Crystal record: Ce4TeSe3Cl4 (I4mm)

Ce4TeSe3Cl4 was built from CeTeCl (P4/nmm) by replacing 75% of the Te by Se in an ordered pattern.

Structure relaxed by PBEsol in the program VASP. Relaxed separately: the machine-learned potential SevenNet-l3i5.

Computing times, on virtual CPUs of a shared Intel Xeon server
Method | k-points | One run
PBEsol (VASP) | 6×6×6 | 11 min on 16 CPUs
SevenNet-l3i5 | n/a | under 1 s on 1 CPU
One run is the wall time to compute the 12-atom cell from scratch, at fixed geometry with those k-points, plus any analysis of its bands, orbitals and charges, which differs between methods.

The density of states is a broadened average over interpolated bands, and can be 20% or more from the value at the Fermi level itself. The spins were started parallel, and another order may lie lower. The k-mesh alone can make changes of about 3% in the density of states, so its trend here is hardly resolved.

data_Ce4TeSe3Cl4
_symmetry_space_group_name_H-M 'I4mm'
_symmetry_Int_Tables_number 107
_cell_length_a 6.081
_cell_length_b 6.081
_cell_length_c 15.611
_cell_angle_alpha 90
_cell_angle_beta 90
_cell_angle_gamma 90
loop_
_atom_site_label
_atom_site_fract_x
_atom_site_fract_y
_atom_site_fract_z
Cl1 0.2483 0.2483 0.2496
Se1 0 0.5 0.0705
Te1 0 0 0.4322
Se2 0 0 0.9269
Ce1 0 0.5 0.3782
Ce2 0 0 0.6293
Ce3 0 0 0.1159

At 0 K, SevenNet-l3i5 finds no imaginary vibration in a supercell of 48 atoms. Its PBEsol energy of mixing from CeTeCl and CeSeCl in the P4/nmm structure is +19 meV/atom.

Property | PBEsol | SevenNet-l3i5
Formation energy (eV/atom) | −1.889 | −1.913
Spin moment per atom (μB) | 0.32 | n/a
Volume per atom (Å³) | 24.05 | 25.43
Bulk modulus (GPa) | n/a | 54
Density of states within 0.4 eV of E_F (states/eV per atom) | 2.46 | n/a

It has no band gap in PBEsol, and the states at the Fermi level are mainly Ce f.